Relaxed structures: CdIn4As4S

Biaxial strain was applied to CdIn4As4S in the (10-10) plane. Positive strain is tensile. Indices refer to the conventional cell of the ordered crystal (R3m). The atoms and the rest of the lattice relaxed, so that the only stress is the imposed one.

CdIn4As4S (R3m), relaxed in LDA (CP2K):
{"group": "R3m", "cell": {"a": 4.25, "c": 51.879}, "sites": [["As", "3a", 0, 0, 0.1494], ["As", "3a", 0, 0, 0.5503], ["As", "3a", 0, 0, 0.7486], ["As", "3a", 0, 0, 0.9512], ["Cd", "3a", 0, 0, 0.0007], ["In", "3a", 0, 0, 0.2001], ["In", "3a", 0, 0, 0.3987], ["In", "3a", 0, 0, 0.601], ["In", "3a", 0, 0, 0.7993], ["S", "3a", 0, 0, 0.3507]]}

CdIn4As4S (R3m), +0.5% biaxial strain in the (10-10) plane, relaxed in r2SCAN (VASP):
{"group": "Cm", "cell": {"a": 7.412, "b": 4.318, "c": 17.75, "beta": 97.8}, "sites": [["As", "2a", 0.0505, 0.5, 0.6506], ["As", "2a", 0.1498, 0, 0.4484], ["As", "2a", 0.2493, 0.5, 0.2462], ["As", "2a", 0.451, 0.5, 0.8526], ["Cd", "2a", 0.0002, 0, 0.0012], ["In", "2a", 0.1003, 0.5, 0.8024], ["In", "2a", 0.1996, 0, 0.6002], ["In", "2a", 0.299, 0.5, 0.398], ["In", "2a", 0.3987, 0, 0.1968], ["S", "2a", 0.3516, 0, 0.0535]]}

CdIn4As4S (R3m), +0.5% biaxial strain in the (10-10) plane, relaxed in PBEsol (VASP):
{"group": "Cm", "cell": {"a": 7.381, "b": 4.301, "c": 17.666, "beta": 97.8}, "sites": [["As", "2a", 0.0507, 0.5, 0.6511], ["As", "2a", 0.15, 0, 0.4484], ["As", "2a", 0.2493, 0.5, 0.2458], ["As", "2a", 0.4512, 0.5, 0.8536], ["Cd", "2a", 0.0005, 0, 0.0022], ["In", "2a", 0.1, 0.5, 0.8029], ["In", "2a", 0.1995, 0, 0.6002], ["In", "2a", 0.2989, 0.5, 0.3976], ["In", "2a", 0.3986, 0, 0.1959], ["S", "2a", 0.3513, 0, 0.0524]]}

CdIn4As4S (R3m), +0.5% biaxial strain in the (10-10) plane, relaxed in LDA (CP2K):
{"group": "Cm", "cell": {"a": 7.328, "b": 4.271, "c": 17.542, "beta": 97.79}, "sites": [["As", "2a", 0.0508, 0.5, 0.6511], ["As", "2a", 0.15, 0, 0.4485], ["As", "2a", 0.2492, 0.5, 0.2458], ["As", "2a", 0.4513, 0.5, 0.8536], ["Cd", "2a", 0.0004, 0, 0.0018], ["In", "2a", 0.1, 0.5, 0.8029], ["In", "2a", 0.1995, 0, 0.6002], ["In", "2a", 0.2989, 0.5, 0.3976], ["In", "2a", 0.3985, 0, 0.196], ["S", "2a", 0.3513, 0, 0.0523]]}

CdIn4As4S (R3m), +1% biaxial strain in the (10-10) plane, relaxed in r2SCAN (VASP):
{"group": "Cm", "cell": {"a": 7.384, "b": 4.339, "c": 17.827, "beta": 97.54}, "sites": [["As", "2a", 0.0508, 0.5, 0.6507], ["As", "2a", 0.1503, 0, 0.4486], ["As", "2a", 0.2498, 0.5, 0.2464], ["As", "2a", 0.4513, 0.5, 0.8527], ["Cd", "2a", 0.4998, 0.5, 0.001], ["In", "2a", 0.0997, 0.5, 0.8022], ["In", "2a", 0.1991, 0, 0.6001], ["In", "2a", 0.2986, 0.5, 0.3979], ["In", "2a", 0.3985, 0, 0.1967], ["S", "2a", 0.3521, 0, 0.0538]]}

CdIn4As4S (R3m), +1% biaxial strain in the (10-10) plane, relaxed in PBEsol (VASP):
{"group": "Cm", "cell": {"a": 7.351, "b": 4.323, "c": 17.742, "beta": 97.53}, "sites": [["As", "2a", 0.051, 0.5, 0.6512], ["As", "2a", 0.1505, 0, 0.4486], ["As", "2a", 0.2499, 0.5, 0.2459], ["As", "2a", 0.4514, 0.5, 0.8536], ["Cd", "2a", 0.0002, 0, 0.002], ["In", "2a", 0.0993, 0.5, 0.8027], ["In", "2a", 0.1989, 0, 0.6001], ["In", "2a", 0.2986, 0.5, 0.3975], ["In", "2a", 0.3984, 0, 0.1958], ["S", "2a", 0.3518, 0, 0.0527]]}

CdIn4As4S (R3m), +1% biaxial strain in the (10-10) plane, relaxed in LDA (CP2K):
{"group": "Cm", "cell": {"a": 7.299, "b": 4.293, "c": 17.618, "beta": 97.53}, "sites": [["As", "2a", 0.0511, 0.5, 0.6512], ["As", "2a", 0.1504, 0, 0.4486], ["As", "2a", 0.2498, 0.5, 0.246], ["As", "2a", 0.4515, 0.5, 0.8537], ["Cd", "2a", 0.0001, 0, 0.0016], ["In", "2a", 0.0994, 0.5, 0.8027], ["In", "2a", 0.199, 0, 0.6001], ["In", "2a", 0.2985, 0.5, 0.3975], ["In", "2a", 0.3983, 0, 0.1959], ["S", "2a", 0.3518, 0, 0.0526]]}

CdIn4As4S (R3m), +1.5% biaxial strain in the (10-10) plane, relaxed in r2SCAN (VASP):
{"group": "Cm", "cell": {"a": 7.356, "b": 4.361, "c": 17.905, "beta": 97.28}, "sites": [["As", "2a", 0.0511, 0.5, 0.6508], ["As", "2a", 0.1507, 0, 0.4487], ["As", "2a", 0.2504, 0.5, 0.2465], ["As", "2a", 0.4514, 0.5, 0.8528], ["Cd", "2a", 0.4995, 0.5, 0.0009], ["In", "2a", 0.099, 0.5, 0.802], ["In", "2a", 0.1986, 0, 0.5999], ["In", "2a", 0.2983, 0.5, 0.3978], ["In", "2a", 0.3983, 0, 0.1966], ["S", "2a", 0.3525, 0, 0.054]]}

CdIn4As4S (R3m), +1.5% biaxial strain in the (10-10) plane, relaxed in PBEsol (VASP):
{"group": "Cm", "cell": {"a": 7.322, "b": 4.344, "c": 17.819, "beta": 97.26}, "sites": [["As", "2a", 0.0512, 0.5, 0.6513], ["As", "2a", 0.1509, 0, 0.4487], ["As", "2a", 0.2505, 0.5, 0.2461], ["As", "2a", 0.4516, 0.5, 0.8537], ["Cd", "2a", 0.5, 0.5, 0.0017], ["In", "2a", 0.0988, 0.5, 0.8025], ["In", "2a", 0.1983, 0, 0.6], ["In", "2a", 0.2982, 0.5, 0.3974], ["In", "2a", 0.3982, 0, 0.1958], ["S", "2a", 0.3524, 0, 0.0529]]}

CdIn4As4S (R3m), +1.5% biaxial strain in the (10-10) plane, relaxed in LDA (CP2K):
{"group": "Cm", "cell": {"a": 7.27, "b": 4.314, "c": 17.695, "beta": 97.27}, "sites": [["As", "2a", 0.0514, 0.5, 0.6514], ["As", "2a", 0.1508, 0, 0.4488], ["As", "2a", 0.2504, 0.5, 0.2462], ["As", "2a", 0.4518, 0.5, 0.8538], ["Cd", "2a", 0.4998, 0.5, 0.0014], ["In", "2a", 0.0989, 0.5, 0.8026], ["In", "2a", 0.1985, 0, 0.5999], ["In", "2a", 0.2981, 0.5, 0.3974], ["In", "2a", 0.398, 0, 0.1958], ["S", "2a", 0.3523, 0, 0.0528]]}

CdIn4As4S (R3m), +1.5% biaxial strain in the (10-10) plane, other dimensions held, relaxed in r2SCAN (VASP):
{"group": "Cm", "cell": {"a": 7.442, "b": 4.361, "c": 17.933, "beta": 97.95}, "sites": [["As", "2a", 0.0482, 0, 0.1474], ["As", "2a", 0.2505, 0, 0.7537], ["As", "2a", 0.3497, 0.5, 0.5515], ["As", "2a", 0.4489, 0, 0.3494], ["Cd", "2a", 0.0004, 0, 0.999], ["In", "2a", 0.102, 0.5, 0.8032], ["In", "2a", 0.2015, 0, 0.6021], ["In", "2a", 0.3008, 0.5, 0.3999], ["In", "2a", 0.3999, 0, 0.1978], ["S", "2a", 0.1481, 0.5, 0.9461]]}

CdIn4As4S (R3m), +1.5% biaxial strain in the (10-10) plane, other dimensions held, relaxed in PBEsol (VASP):
{"group": "Cm", "cell": {"a": 7.413, "b": 4.344, "c": 17.849, "beta": 97.96}, "sites": [["As", "2a", 0.0481, 0, 0.1465], ["As", "2a", 0.2505, 0, 0.7541], ["As", "2a", 0.3495, 0.5, 0.5515], ["As", "2a", 0.4487, 0, 0.3489], ["Cd", "2a", 0.0001, 0, 0.9981], ["In", "2a", 0.1021, 0.5, 0.8041], ["In", "2a", 0.2014, 0, 0.6024], ["In", "2a", 0.3009, 0.5, 0.3998], ["In", "2a", 0.4002, 0, 0.1972], ["S", "2a", 0.1484, 0.5, 0.9472]]}

CdIn4As4S (R3m), +1.5% biaxial strain in the (10-10) plane, other dimensions held, relaxed in LDA (CP2K):
{"group": "Cm", "cell": {"a": 7.361, "b": 4.314, "c": 17.724, "beta": 97.96}, "sites": [["As", "2a", 0.048, 0, 0.1464], ["As", "2a", 0.2505, 0, 0.7541], ["As", "2a", 0.3496, 0.5, 0.5515], ["As", "2a", 0.4487, 0, 0.3488], ["Cd", "2a", 0.0001, 0, 0.9984], ["In", "2a", 0.1021, 0.5, 0.804], ["In", "2a", 0.2016, 0, 0.6024], ["In", "2a", 0.3009, 0.5, 0.3998], ["In", "2a", 0.4001, 0, 0.1972], ["S", "2a", 0.1484, 0.5, 0.9473]]}
